Relaxed structures: GaAl2As2Sb

Hydrostatic pressure was applied to GaAl2As2Sb. The atoms and the lattice relaxed at each pressure.

GaAl2As2Sb (I-4m2), relaxed in LDA (Quantum ESPRESSO):
{"group": "I-4m2", "cell": {"a": 4.092, "c": 17.34}, "sites": [["Al", "4e", 0, 0, 0.3421], ["As", "4f", 0, 0.5, 0.079], ["Ga", "2a", 0, 0, 0], ["Sb", "2d", 0, 0.5, 0.75]]}

GaAl2As2Sb (I-4m2), at 1.5 GPa, relaxed in r2SCAN (VASP):
{"group": "I-4m2", "cell": {"a": 4.104, "c": 17.414}, "sites": [["Al", "4e", 0, 0, 0.3424], ["As", "4f", 0, 0.5, 0.0792], ["Ga", "2a", 0, 0, 0], ["Sb", "2d", 0, 0.5, 0.75]]}

GaAl2As2Sb (I-4m2), at 1.5 GPa, relaxed in PBEsol (VASP):
{"group": "I-4m2", "cell": {"a": 4.1, "c": 17.382}, "sites": [["Al", "4e", 0, 0, 0.3425], ["As", "4f", 0, 0.5, 0.0789], ["Ga", "2a", 0, 0, 0], ["Sb", "2d", 0, 0.5, 0.75]]}

GaAl2As2Sb (I-4m2), at 1.5 GPa, relaxed in LDA (Quantum ESPRESSO):
{"group": "I-4m2", "cell": {"a": 4.063, "c": 17.219}, "sites": [["Al", "4e", 0, 0, 0.3422], ["As", "4f", 0, 0.5, 0.079], ["Ga", "2a", 0, 0, 0], ["Sb", "2d", 0, 0.5, 0.75]]}

GaAl2As2Sb (I-4m2), at 3 GPa, relaxed in r2SCAN (VASP):
{"group": "I-4m2", "cell": {"a": 4.077, "c": 17.302}, "sites": [["Al", "4e", 0, 0, 0.3425], ["As", "4f", 0, 0.5, 0.0791], ["Ga", "2a", 0, 0, 0], ["Sb", "2d", 0, 0.5, 0.75]]}

GaAl2As2Sb (I-4m2), at 3 GPa, relaxed in PBEsol (VASP):
{"group": "I-4m2", "cell": {"a": 4.072, "c": 17.266}, "sites": [["Al", "4e", 0, 0, 0.3426], ["As", "4f", 0, 0.5, 0.0788], ["Ga", "2a", 0, 0, 0], ["Sb", "2d", 0, 0.5, 0.75]]}

GaAl2As2Sb (I-4m2), at 3 GPa, relaxed in LDA (Quantum ESPRESSO):
{"group": "I-4m2", "cell": {"a": 4.037, "c": 17.109}, "sites": [["Al", "4e", 0, 0, 0.3423], ["As", "4f", 0, 0.5, 0.0789], ["Ga", "2a", 0, 0, 0], ["Sb", "2d", 0, 0.5, 0.75]]}

GaAl2As2Sb (I-4m2), at 6 GPa, relaxed in r2SCAN (VASP):
{"group": "I-4m2", "cell": {"a": 4.029, "c": 17.103}, "sites": [["Al", "4e", 0, 0, 0.3427], ["As", "4f", 0, 0.5, 0.079], ["Ga", "2a", 0, 0, 0], ["Sb", "2d", 0, 0.5, 0.75]]}

GaAl2As2Sb (I-4m2), at 6 GPa, relaxed in PBEsol (VASP):
{"group": "I-4m2", "cell": {"a": 4.023, "c": 17.062}, "sites": [["Al", "4e", 0, 0, 0.3428], ["As", "4f", 0, 0.5, 0.0787], ["Ga", "2a", 0, 0, 0], ["Sb", "2d", 0, 0.5, 0.75]]}

GaAl2As2Sb (I-4m2), at 6 GPa, relaxed in LDA (Quantum ESPRESSO):
{"group": "I-4m2", "cell": {"a": 3.99, "c": 16.917}, "sites": [["Al", "4e", 0, 0, 0.3425], ["As", "4f", 0, 0.5, 0.0789], ["Ga", "2a", 0, 0, 0], ["Sb", "2d", 0, 0.5, 0.75]]}
